Relaxed structures: Mn2Fe3Co3

In Mn2Fe3Co3, every Co atom was replaced by Ni, Pd or Pt. Each began in the structure of Mn2Fe3Co3, and the atoms and the lattice relaxed within its symmetry.

Mn2Fe3Co3 (Pmm2), spin-polarized, relaxed in PBEsol (GPAW) (doubtful):
{"group": "Pmm2", "cell": {"a": 2.443, "b": 7.818, "c": 4.244}, "sites": [["Co", "1d", 0.5, 0.5, 0.8335], ["Co", "2h", 0.5, 0.2459, 0.167], ["Fe", "1b", 0, 0.5, 0.3349], ["Fe", "2g", 0, 0.2464, 0.6661], ["Mn", "1a", 0, 0, 0.3333], ["Mn", "1c", 0.5, 0, 0.8321]]}

Mn2Fe3Co3 (Pmm2), spin-polarized, relaxed in LDA (SIESTA) (doubtful):
{"group": "Pmm2", "cell": {"a": 2.41, "b": 7.678, "c": 4.19}, "sites": [["Co", "1d", 0.5, 0.5, 0.8353], ["Co", "2h", 0.5, 0.2484, 0.1662], ["Fe", "1b", 0, 0.5, 0.3361], ["Fe", "2g", 0, 0.2473, 0.6654], ["Mn", "1a", 0, 0, 0.3342], ["Mn", "1c", 0.5, 0, 0.8311]]}

Mn2Fe3Pt3 (Pmm2), spin-polarized, relaxed in LDA (SIESTA) (doubtful):
{"group": "Pmm2", "cell": {"a": 2.605, "b": 8.243, "c": 4.497}, "sites": [["Fe", "1b", 0, 0.5, 0.3314], ["Fe", "2g", 0, 0.236, 0.666], ["Mn", "1a", 0, 0, 0.3619], ["Mn", "1c", 0.5, 0, 0.816], ["Pt", "1d", 0.5, 0.5, 0.8168], ["Pt", "2h", 0.5, 0.238, 0.1709]]}

Mn2Fe3Pt3 (Pmm2), held on the lattice of Mn2Fe3Co3, spin-polarized, relaxed in PBEsol (GPAW):
{"group": "Pmm2", "cell": {"a": 2.443, "b": 7.818, "c": 4.244}, "sites": [["Fe", "1b", 0, 0.5, 0.3291], ["Fe", "2g", 0, 0.2341, 0.6678], ["Mn", "1a", 0, 0, 0.3554], ["Mn", "1c", 0.5, 0, 0.8244], ["Pt", "1d", 0.5, 0.5, 0.8119], ["Pt", "2h", 0.5, 0.2415, 0.1718]]}
